Relaxed structures: Na2PbI4

The amount of Sn in Na2PbI4 was varied, by putting it in place of one Pb atom in cells of 56 and 28 atoms. In each cell the atoms and the lattice relaxed.

Na2PbI4 (Cmmm), relaxed in r2SCAN+rVV10+SOC:
{"group": "Cmmm", "cell": {"a": 8.986, "b": 12.824, "c": 4.534}, "sites": [["I", "4g", 0.2429, 0, 0], ["I", "4j", 0, 0.248, 0.5], ["Na", "4e", 0.25, 0.25, 0], ["Pb", "2c", 0, 0.5, 0.5]]}

Na2PbI4 (Cmmm), relaxed in HSE12s:
{"group": "Cmmm", "cell": {"a": 9.202, "b": 13.119, "c": 4.618}, "sites": [["I", "4g", 0.2468, 0.5, 0], ["I", "4j", 0, 0.2536, 0.5], ["Na", "4e", 0.25, 0.25, 0], ["Pb", "2c", 0, 0.5, 0.5]]}

Sn substituting for Pb in Na2PbI4 (Cmmm), 12.5% Sn, relaxed in HSE06:
{"group": "Fmmm", "cell": {"a": 18.441, "b": 18.461, "c": 26.256}, "sites": [["I", "8i", 0, 0, 0.1232], ["I", "8i", 0, 0, 0.3784], ["I", "16j", 0.25, 0.25, 0.1267], ["I", "16m", 0, 0.2498, 0.3768], ["I", "16n", 0.2498, 0, 0.1268], ["I", "16o", 0.1222, 0.123, 0.5], ["I", "16o", 0.1233, 0.1254, 0], ["I", "32p", 0.1265, 0.125, 0.2501], ["Na", "32p", 0.1249, 0.1251, 0.125], ["Na", "32p", 0.125, 0.1248, 0.3752], ["Pb", "4a", 0, 0, 0], ["Pb", "8d", 0.25, 0, 0.25], ["Pb", "8f", 0.25, 0.25, 0.25], ["Pb", "8h", 0, 0.2492, 0.5], ["Sn", "4b", 0, 0, 0.5]]}

Sn substituting for Pb in Na2PbI4 (Cmmm), 12.5% Sn, relaxed in PBEsol:
{"group": "Fmmm", "cell": {"a": 18.077, "b": 18.13, "c": 25.711}, "sites": [["I", "8i", 0, 0, 0.1248], ["I", "8i", 0, 0, 0.3769], ["I", "16j", 0.25, 0.25, 0.1252], ["I", "16m", 0, 0.2498, 0.3752], ["I", "16n", 0.2499, 0, 0.1252], ["I", "16o", 0.1247, 0.123, 0.5], ["I", "16o", 0.1258, 0.1253, 0], ["I", "32p", 0.1239, 0.125, 0.2501], ["Na", "32p", 0.1249, 0.1251, 0.125], ["Na", "32p", 0.125, 0.1248, 0.3751], ["Pb", "4a", 0, 0, 0], ["Pb", "8d", 0.25, 0, 0.25], ["Pb", "8f", 0.25, 0.25, 0.25], ["Pb", "8h", 0, 0.2493, 0.5], ["Sn", "4b", 0, 0, 0.5]]}

Sn substituting for Pb in Na2PbI4 (Cmmm), 12.5% Sn, relaxed in r2SCAN:
{"group": "Fmmm", "cell": {"a": 18.279, "b": 18.372, "c": 26.05}, "sites": [["I", "8i", 0, 0, 0.1244], ["I", "8i", 0, 0, 0.3772], ["I", "16j", 0.25, 0.25, 0.1255], ["I", "16m", 0, 0.2498, 0.3756], ["I", "16n", 0.2498, 0, 0.1256], ["I", "16o", 0.1243, 0.123, 0.5], ["I", "16o", 0.1255, 0.1253, 0], ["I", "32p", 0.1244, 0.125, 0.2501], ["Na", "32p", 0.1249, 0.1251, 0.125], ["Na", "32p", 0.125, 0.1248, 0.3751], ["Pb", "4a", 0, 0, 0], ["Pb", "8d", 0.25, 0, 0.25], ["Pb", "8f", 0.25, 0.25, 0.25], ["Pb", "8h", 0, 0.2492, 0.5], ["Sn", "4b", 0, 0, 0.5]]}

Sn substituting for Pb in Na2PbI4 (Cmmm), 25% Sn, relaxed in HSE06:
{"group": "Fmmm", "cell": {"a": 9.22, "b": 18.441, "c": 26.24}, "sites": [["I", "8i", 0, 0, 0.1217], ["I", "8i", 0, 0, 0.3767], ["I", "16k", 0.25, 0.1264, 0.25], ["I", "16m", 0, 0.2498, 0.3733], ["I", "16o", 0.2467, 0.1221, 0], ["Na", "32p", 0.2497, 0.1249, 0.1249], ["Pb", "4b", 0, 0, 0.5], ["Pb", "8c", 0, 0.25, 0.25], ["Sn", "4a", 0, 0, 0]]}

Sn substituting for Pb in Na2PbI4 (Cmmm), 25% Sn, relaxed in PBEsol:
{"group": "Fmmm", "cell": {"a": 9.055, "b": 18.076, "c": 25.696}, "sites": [["I", "8i", 0, 0, 0.1232], ["I", "8i", 0, 0, 0.3752], ["I", "16k", 0.25, 0.1238, 0.25], ["I", "16m", 0, 0.2499, 0.3749], ["I", "16o", 0.2466, 0.1246, 0], ["Na", "32p", 0.2497, 0.1249, 0.1249], ["Pb", "4b", 0, 0, 0.5], ["Pb", "8c", 0, 0.25, 0.25], ["Sn", "4a", 0, 0, 0]]}

Sn substituting for Pb in Na2PbI4 (Cmmm), 25% Sn, relaxed in r2SCAN:
{"group": "Fmmm", "cell": {"a": 9.176, "b": 18.278, "c": 26.035}, "sites": [["I", "8i", 0, 0, 0.1229], ["I", "8i", 0, 0, 0.3755], ["I", "16k", 0.25, 0.1242, 0.25], ["I", "16m", 0, 0.2498, 0.3745], ["I", "16o", 0.2467, 0.1243, 0], ["Na", "32p", 0.2497, 0.1249, 0.1249], ["Pb", "4b", 0, 0, 0.5], ["Pb", "8c", 0, 0.25, 0.25], ["Sn", "4a", 0, 0, 0]]}

Sn substituting for Pb in Na2PbI4 (Cmmm), 25% Sn, relaxed in r2SCAN+rVV10+SOC:
{"group": "Fmmm", "cell": {"a": 9.052, "b": 17.968, "c": 25.622}, "sites": [["I", "8i", 0, 0, 0.1245], ["I", "8i", 0, 0, 0.3739], ["I", "16k", 0.25, 0.1212, 0.25], ["I", "16m", 0, 0.2498, 0.3761], ["I", "16o", 0.2467, 0.1273, 0], ["Na", "32p", 0.2498, 0.1249, 0.1249], ["Pb", "4b", 0, 0, 0.5], ["Pb", "8c", 0, 0.25, 0.25], ["Sn", "4a", 0, 0, 0]]}

Sn substituting for Pb in Na2PbI4 (Cmmm), 25% Sn, relaxed in HSE12s:
{"group": "Fmmm", "cell": {"a": 9.211, "b": 18.409, "c": 26.21}, "sites": [["I", "8i", 0, 0, 0.1217], ["I", "8i", 0, 0, 0.3767], ["I", "16k", 0.25, 0.1264, 0.25], ["I", "16m", 0, 0.2498, 0.3733], ["I", "16o", 0.2467, 0.1221, 0], ["Na", "32p", 0.2497, 0.1249, 0.1249], ["Pb", "4b", 0, 0, 0.5], ["Pb", "8c", 0, 0.25, 0.25], ["Sn", "4a", 0, 0, 0]]}
